Relaxed structures: Mn5Fe2

Films of Mn5Fe2 with (001) faces were cut to different thicknesses. Each has the bulk's composition, and bare surfaces. Indices refer to the conventional cell of the ordered crystal (C2/c). On the hexagonal axes of the simpler crystal in which Mn and Fe aren't told apart, (001) is of the type {11-23}. The in-plane lattice was held at the bulk's, and all atoms relaxed.

The (001) surface of Mn5Fe2 (C2/c), 6.2 Å film, spin-polarized, relaxed in PBEsol (doubtful):
14
Lattice="5.7768 0 0 -1.5535 3.9415 0 0 0 18.7591" pbc="T T F"
Mn 2.705 2.761 6.516
Fe -0.544 2.704 6.984
Mn 2.701 0.414 7.339
Mn 5.236 0.545 7.843
Mn 1.237 2.025 8.325
Fe 3.615 2.155 8.679
Mn -0.349 3.647 9.182
Mn 2.098 3.873 9.577
Fe -0.312 1.423 10.08
Mn 2.065 1.554 10.434
Mn 3.843 3.034 10.916
Mn 0.602 3.164 11.42
Fe 3.846 0.875 11.775
Mn 0.598 0.817 12.244

The (001) surface of Mn5Fe2 (C2/c), 9.4 Å film, spin-polarized, relaxed in PBEsol (doubtful):
21
Lattice="5.7768 0 0 -1.5535 3.9415 0 0 0 21.8814" pbc="T T F"
Mn 2.726 2.727 6.537
Fe -0.525 2.697 6.984
Mn 2.749 0.411 7.334
Mn 5.235 0.531 7.854
Mn 1.266 2.007 8.316
Fe 3.64 2.171 8.724
Mn -0.326 3.641 9.134
Mn 2.098 3.856 9.578
Fe -0.302 1.387 10.078
Mn 2.033 1.558 10.47
Mn 3.911 3.048 10.941
Mn 0.523 3.24 11.411
Fe 3.9 0.767 11.803
Mn 0.461 0.934 12.304
Mn 2.38 2.431 12.748
Fe 4.706 2.591 13.158
Mn 2.331 0.15 13.566
Mn 4.66 0.304 14.028
Mn 0.782 1.912 14.547
Fe 3.169 1.876 14.898
Mn -0.781 3.621 15.344

The (001) surface of Mn5Fe2 (C2/c), 12.5 Å film, spin-polarized, relaxed in PBEsol (doubtful):
28
Lattice="5.7768 0 0 -1.5535 3.9415 0 0 0 25.0037" pbc="T T F"
Mn 2.721 2.725 6.522
Fe -0.517 2.722 6.992
Mn 2.744 0.423 7.343
Mn 5.216 0.541 7.844
Mn 1.267 2.02 8.317
Fe 3.639 2.192 8.72
Mn -0.333 3.659 9.142
Mn 2.09 3.868 9.586
Fe -0.308 1.401 10.068
Mn 2.04 1.57 10.472
Mn 3.908 3.062 10.954
Mn 0.526 3.255 11.407
Fe 3.909 0.777 11.832
Mn 0.462 0.947 12.263
Mn 2.38 2.45 12.74
Fe 4.71 2.62 13.172
Mn 2.316 0.142 13.596
Mn 4.711 0.335 14.05
Mn 0.802 1.827 14.532
Fe 3.15 1.996 14.935
Mn -0.802 3.47 15.417
Mn 1.622 3.679 15.862
Fe 4.98 1.205 16.283
Mn 1.575 1.377 16.687
Mn 3.403 2.856 17.16
Mn 0.098 2.974 17.661
Fe 3.359 0.675 18.012
Mn 0.121 0.672 18.482

The (001) surface of Mn5Fe2 (C2/c), 15.6 Å film, spin-polarized, relaxed in PBEsol (doubtful):
35
Lattice="5.7768 0 0 -1.5535 3.9415 0 0 0 28.126" pbc="T T F"
Mn 2.718 2.725 6.525
Fe -0.52 2.709 6.988
Mn 2.739 0.415 7.337
Mn 5.226 0.534 7.842
Mn 1.267 2.013 8.315
Fe 3.64 2.179 8.717
Mn -0.331 3.649 9.14
Mn 2.093 3.861 9.588
Fe -0.303 1.394 10.07
Mn 2.043 1.562 10.475
Mn 3.911 3.053 10.947
Mn 0.532 3.246 11.407
Fe 3.911 0.768 11.83
Mn 0.466 0.937 12.266
Mn 2.382 2.441 12.745
Fe 4.714 2.61 13.171
Mn 2.326 0.142 13.596
Mn 4.716 0.329 14.063
Mn 0.815 1.824 14.53
Fe 3.161 1.998 14.955
Mn -0.795 3.466 15.381
Mn 1.632 3.674 15.86
Fe 5.005 1.199 16.296
Mn 1.561 1.375 16.719
Mn 3.447 2.87 17.179
Mn 0.052 3.055 17.651
Fe 3.435 0.591 18.056
Mn 0.001 0.759 18.538
Mn 1.918 2.258 18.986
Fe 4.241 2.416 19.409
Mn 0.312 3.913 19.811
Mn 4.204 0.131 20.284
Mn 0.326 1.741 20.789
Fe 2.697 1.7 21.138
Mn -1.235 3.444 21.601
